Relaxed structures: Nb8Pb

In Nb8Pb, a fraction x of the Nb atoms was replaced by Ta. Every composition used one cell of 9 atoms with 8 of these sites, and the atoms and the lattice relaxed.

Nb8Pb (I4/mmm), relaxed in r2SCAN+rVV10:
{"group": "I4/mmm", "cell": {"a": 9.925, "c": 3.396}, "sites": [["Nb", "8h", 0.1725, 0.1725, 0.5], ["Nb", "8i", 0, 0.3364, 0], ["Pb", "2a", 0, 0, 0]]}

Ta3Nb5Pb (Imm2), relaxed in PBEsol (doubtful: the cells may differ in a second way, such as a distortion that only some of them made, so their differences needn't come from the stated change):
{"group": "Imm2", "cell": {"a": 3.39, "b": 9.563, "c": 10.15}, "sites": [["Nb", "2a", 0, 0, 0.6627], ["Nb", "4d", 0, 0.3295, 0.0031], ["Nb", "4d", 0, 0.337, 0.6718], ["Pb", "2a", 0, 0, 0.9913], ["Ta", "2a", 0, 0, 0.3486], ["Ta", "4d", 0, 0.3228, 0.3238]]}

Ta3Nb5Pb (Imm2), relaxed in r2SCAN+rVV10 (doubtful: the cells may differ in a second way, such as a distortion that only some of them made, so their differences needn't come from the stated change):
{"group": "Imm2", "cell": {"a": 3.42, "b": 9.571, "c": 10.212}, "sites": [["Nb", "2a", 0, 0, 0.6635], ["Nb", "4d", 0, 0.3288, 0.0035], ["Nb", "4d", 0, 0.3384, 0.6711], ["Pb", "2a", 0, 0, 0.9895], ["Ta", "2a", 0, 0, 0.3495], ["Ta", "4d", 0, 0.322, 0.3241]]}

Ta3Nb5Pb (Imm2), relaxed in HSE06 (doubtful: the cells may differ in a second way, such as a distortion that only some of them made, so their differences needn't come from the stated change):
{"group": "Imm2", "cell": {"a": 3.434, "b": 9.533, "c": 10.256}, "sites": [["Nb", "2a", 0, 0, 0.6628], ["Nb", "4d", 0, 0.3295, 0.0038], ["Nb", "4d", 0, 0.3349, 0.6699], ["Pb", "2a", 0, 0, 0.9913], ["Ta", "2a", 0, 0, 0.349], ["Ta", "4d", 0, 0.32, 0.3247]]}

Ta4Nb4Pb (Imm2), relaxed in PBEsol (doubtful: the cells may differ in a second way, such as a distortion that only some of them made, so their differences needn't come from the stated change):
{"group": "Imm2", "cell": {"a": 3.39, "b": 10.161, "c": 9.561}, "sites": [["Nb", "2a", 0, 0, 0.3299], ["Nb", "2a", 0, 0, 0.6712], ["Nb", "4d", 0, 0.3269, 0.6704], ["Pb", "2a", 0, 0, 0.9999], ["Ta", "4d", 0, 0.3255, 0.3281], ["Ta", "4d", 0, 0.3431, 0.001]]}

Ta4Nb4Pb (Imm2), relaxed in r2SCAN+rVV10 (doubtful: the cells may differ in a second way, such as a distortion that only some of them made, so their differences needn't come from the stated change):
{"group": "Imm2", "cell": {"a": 3.419, "b": 10.224, "c": 9.564}, "sites": [["Nb", "2a", 0, 0, 0.3294], ["Nb", "2a", 0, 0, 0.6717], ["Nb", "4d", 0, 0.3274, 0.6703], ["Pb", "2a", 0, 0, 0.9997], ["Ta", "4d", 0, 0.3262, 0.328], ["Ta", "4d", 0, 0.3431, 0.0012]]}

Ta4Nb4Pb (Imm2), relaxed in HSE06 (doubtful: the cells may differ in a second way, such as a distortion that only some of them made, so their differences needn't come from the stated change):
{"group": "Imm2", "cell": {"a": 3.433, "b": 10.292, "c": 9.523}, "sites": [["Nb", "2a", 0, 0, 0.3293], ["Nb", "2a", 0, 0, 0.6709], ["Nb", "4d", 0, 0.3283, 0.6731], ["Pb", "2a", 0, 0, 0.0003], ["Ta", "4d", 0, 0.327, 0.3252], ["Ta", "4d", 0, 0.3435, 0.0014]]}

Ta7NbPb (Imm2), relaxed in PBEsol (doubtful: the cells may differ in a second way, such as a distortion that only some of them made, so their differences needn't come from the stated change):
{"group": "Imm2", "cell": {"a": 3.401, "b": 10.157, "c": 9.543}, "sites": [["Nb", "2a", 0, 0, 0.671], ["Pb", "2a", 0, 0, 0.9988], ["Ta", "2a", 0, 0, 0.3293], ["Ta", "4d", 0, 0.3251, 0.3295], ["Ta", "4d", 0, 0.3267, 0.6703], ["Ta", "4d", 0, 0.3424, 0.0007]]}

Ta7NbPb (Imm2), relaxed in r2SCAN+rVV10 (doubtful: the cells may differ in a second way, such as a distortion that only some of them made, so their differences needn't come from the stated change):
{"group": "Imm2", "cell": {"a": 3.426, "b": 10.195, "c": 9.548}, "sites": [["Nb", "2a", 0, 0, 0.6709], ["Pb", "2a", 0, 0, 0.9989], ["Ta", "2a", 0, 0, 0.3292], ["Ta", "4d", 0, 0.3258, 0.3291], ["Ta", "4d", 0, 0.3275, 0.6707], ["Ta", "4d", 0, 0.3417, 0.0006]]}

Ta7NbPb (Imm2), relaxed in HSE06 (doubtful: the cells may differ in a second way, such as a distortion that only some of them made, so their differences needn't come from the stated change):
{"group": "Imm2", "cell": {"a": 3.449, "b": 10.269, "c": 9.514}, "sites": [["Nb", "2a", 0, 0, 0.329], ["Pb", "2a", 0, 0, 0.0007], ["Ta", "2a", 0, 0, 0.6706], ["Ta", "4d", 0, 0.327, 0.6736], ["Ta", "4d", 0, 0.3278, 0.3273], ["Ta", "4d", 0, 0.3422, 0.9989]]}
